Relaxed structures: Zr2PdNiCu2In2

In Zr2PdNiCu2In2, one Ni atom in 4 was replaced by Co or Ag. All runs used one cell of 32 atoms, in which the atoms and the lattice relaxed.

Zr2PdNiCu2In2 (P-4m2), relaxed in PBEsol:
{"group": "P-4m2", "cell": {"a": 4.483, "c": 6.419}, "sites": [["Cu", "1b", 0.5, 0.5, 0], ["Cu", "1d", 0, 0, 0.5], ["In", "2g", 0, 0.5, 0.7558], ["Ni", "1a", 0, 0, 0], ["Pd", "1c", 0.5, 0.5, 0.5], ["Zr", "2g", 0, 0.5, 0.2395]]}

Zr2PdNiCu2In2 (P-4m2), relaxed in HSE06:
{"group": "P-4m2", "cell": {"a": 4.523, "c": 6.458}, "sites": [["Cu", "1b", 0.5, 0.5, 0], ["Cu", "1d", 0, 0, 0.5], ["In", "2g", 0, 0.5, 0.7564], ["Ni", "1a", 0, 0, 0], ["Pd", "1c", 0.5, 0.5, 0.5], ["Zr", "2g", 0, 0.5, 0.2398]]}

Zr2PdNiCu2In2 (P-4m2), relaxed in HISS:
{"group": "P-4m2", "cell": {"a": 4.512, "c": 6.444}, "sites": [["Cu", "1b", 0.5, 0.5, 0], ["Cu", "1d", 0, 0, 0.5], ["In", "2g", 0, 0.5, 0.7567], ["Ni", "1a", 0, 0, 0], ["Pd", "1c", 0.5, 0.5, 0.5], ["Zr", "2g", 0, 0.5, 0.2396]]}

Co substituting for Ni in Zr2PdNiCu2In2 (P-4m2), 1 in 4, spin-polarized, relaxed in PBEsol:
{"group": "I-4m2", "cell": {"a": 8.963, "c": 12.841}, "sites": [["Co", "2a", 0, 0, 0], ["Cu", "2c", 0, 0.5, 0.25], ["Cu", "2d", 0, 0.5, 0.75], ["Cu", "4e", 0, 0, 0.2492], ["Cu", "8g", 0.2493, 0.2493, 0], ["In", "8i", 0, 0.2502, 0.3779], ["In", "8i", 0, 0.2502, 0.8778], ["Ni", "2b", 0, 0, 0.5], ["Ni", "4f", 0, 0.5, 0.5007], ["Pd", "8h", 0.2497, 0.2503, 0.75], ["Zr", "8i", 0, 0.2487, 0.1193], ["Zr", "8i", 0, 0.2497, 0.6196]]}

Ag substituting for Ni in Zr2PdNiCu2In2 (P-4m2), 1 in 4, relaxed in PBEsol:
{"group": "I-4m2", "cell": {"a": 9.038, "c": 12.819}, "sites": [["Ag", "2a", 0, 0, 0], ["Cu", "2c", 0, 0.5, 0.25], ["Cu", "2d", 0, 0.5, 0.75], ["Cu", "4e", 0, 0, 0.2462], ["Cu", "8g", 0.2475, 0.2475, 0], ["In", "8i", 0, 0.2467, 0.3784], ["In", "8i", 0, 0.2567, 0.8754], ["Ni", "2b", 0, 0, 0.5], ["Ni", "4f", 0, 0.5, 0.0011], ["Pd", "8h", 0.25, 0.25, 0.25], ["Zr", "8i", 0, 0.2488, 0.6195], ["Zr", "8i", 0, 0.2607, 0.1239]]}

Ag substituting for Ni in Zr2PdNiCu2In2 (P-4m2), 1 in 4, relaxed in r2SCAN:
{"group": "I-4m2", "cell": {"a": 9.102, "c": 12.905}, "sites": [["Ag", "2a", 0, 0, 0], ["Cu", "2c", 0, 0.5, 0.25], ["Cu", "2d", 0, 0.5, 0.75], ["Cu", "4e", 0, 0, 0.2461], ["Cu", "8g", 0.2474, 0.2474, 0], ["In", "8i", 0, 0.2465, 0.3784], ["In", "8i", 0, 0.2566, 0.8752], ["Ni", "2b", 0, 0, 0.5], ["Ni", "4f", 0, 0.5, 0.0012], ["Pd", "8h", 0.2499, 0.2501, 0.25], ["Zr", "8i", 0, 0.2489, 0.6193], ["Zr", "8i", 0, 0.2612, 0.1238]]}

Ag substituting for Ni in Zr2PdNiCu2In2 (P-4m2), 1 in 4, relaxed in HSE06:
{"group": "I-4m2", "cell": {"a": 9.115, "c": 12.917}, "sites": [["Ag", "2a", 0, 0, 0], ["Cu", "2c", 0, 0.5, 0.25], ["Cu", "2d", 0, 0.5, 0.75], ["Cu", "4e", 0, 0, 0.246], ["Cu", "8g", 0.2474, 0.2474, 0], ["In", "8i", 0, 0.2469, 0.3788], ["In", "8i", 0, 0.2572, 0.8755], ["Ni", "2b", 0, 0, 0.5], ["Ni", "4f", 0, 0.5, 0.0015], ["Pd", "8h", 0.2498, 0.2502, 0.25], ["Zr", "8i", 0, 0.2485, 0.6197], ["Zr", "8i", 0, 0.2609, 0.1242]]}

Ag substituting for Ni in Zr2PdNiCu2In2 (P-4m2), 1 in 4, relaxed in HISS:
{"group": "I-4m2", "cell": {"a": 9.092, "c": 12.892}, "sites": [["Ag", "2a", 0, 0, 0], ["Cu", "2c", 0, 0.5, 0.25], ["Cu", "2d", 0, 0.5, 0.75], ["Cu", "4e", 0, 0, 0.2461], ["Cu", "8g", 0.2475, 0.2475, 0], ["In", "8i", 0, 0.247, 0.3788], ["In", "8i", 0, 0.2572, 0.8757], ["Ni", "2b", 0, 0, 0.5], ["Ni", "4f", 0, 0.5, 0.0013], ["Pd", "8h", 0.2499, 0.2501, 0.25], ["Zr", "8i", 0, 0.2486, 0.6196], ["Zr", "8i", 0, 0.2611, 0.1241]]}
